Hexagonal CaRuO3 from first principles

The starting structure is a calculated one from the Open Quantum Materials Database.

Method
PBEsol: plane-wave DFT, gave the structure
HSE06: hybrid DFT, relaxed for itself
MACE-MPA-0: machine-learned potential, relaxed for itself
HSEsol: hybrid DFT, relaxed for itself

Computing times, on virtual CPUs of a shared AMD EPYC server
Method | k-points | One run
PBEsol | 6×6×6 | 22 s on 1 CPU
r2SCAN | 6×6×6 | 20 s on 1 CPU
HSE06 | 6×6×6 | 71 s on 4 CPUs
HSEsol | 6×6×6 | 49 s on 4 CPUs
MACE-MPA-0 | n/a | under 1 s on 1 CPU
PBEsol+DMFT (w2dynamics) | 8×8×8 | not given
One run is the wall time to compute the 10-atom cell from scratch, at fixed geometry with those k-points, plus any analysis of its bands, orbitals and charges, which differs between methods. DMFT's k-points and times are for primitive cells, which can have fewer atoms, and one run covers its bands and all the iterations of its loop.

HSE06 tends to make a metal's bands too wide and its moments too large, so a GGA is often nearer to measurement. HSEsol tends to make a metal's bands too wide and its moments too large, so a GGA is often nearer to measurement. HSEsol is HSE06's screened hybrid on PBEsol in place of PBE. The density of states is a broadened average over interpolated bands, and can be 20% or more from the value at the Fermi level itself.

Structure
The crystal is hexagonal (P6322). Its primitive cell in extended XYZ format, in Å:
10
Lattice="5.4442 0 0 -2.7221 4.7148 0 0 0 5.1017" pbc="T T T"
O 3.918 0 0
O 1.959 3.393 2.551
O -1.959 3.393 0
O 1.526 0 2.551
O 0.763 1.322 0
O -0.763 1.322 2.551
Ca 0 3.143 1.275
Ca 2.722 1.572 3.826
Ru 0 0 1.275
Ru 0 0 3.826

Properties
Property | PBEsol | HSE06 | MACE-MPA-0 | HSEsol
Formation energy (eV/atom) | −1.892 | −1.777 | −1.955 | n/a
Volume per atom (Å³) | 13.10 | 13.25 | 13.50 | 12.90
Bulk modulus (GPa) | 117 | 120 | 107 | 127
Density of states within 0.4 eV of E_F (states/eV per atom) | 0.57 | 0.42 | n/a | 0.41
Shear modulus (GPa) | 55 | 57 | 44 | 59
Debye temperature from elasticity (K) | 476 | 485 | 429 | 495

It has no band gap in PBEsol, and the states at the Fermi level are mainly Ru d and O p. It has none in HSE06 or HSEsol either. Dynamical mean-field theory (PBEsol+DMFT in w2dynamics; U = 4.8 eV and J = 0.62 eV on Ru d; a static U of 8 eV on O p) describes the paramagnet at 600 K. Such results depend on U and J, and some true Mott insulators stay metals. The paramagnet is a metal whose quasiparticles are damped, so its mass enhancement is rough. It has a mass enhancement of 1.9 and unscreened d moments of up to 0.8 μB.

Experiment
A sample of this composition has been made, with a cell that fits Pnma (Jin et al., 2008).

Stability
At 0 K, PBEsol finds no imaginary vibration at the zone centre, though r2SCAN in a DFT program finds it unstable, with imaginary vibration at the zone centre (down to 166i cm⁻¹).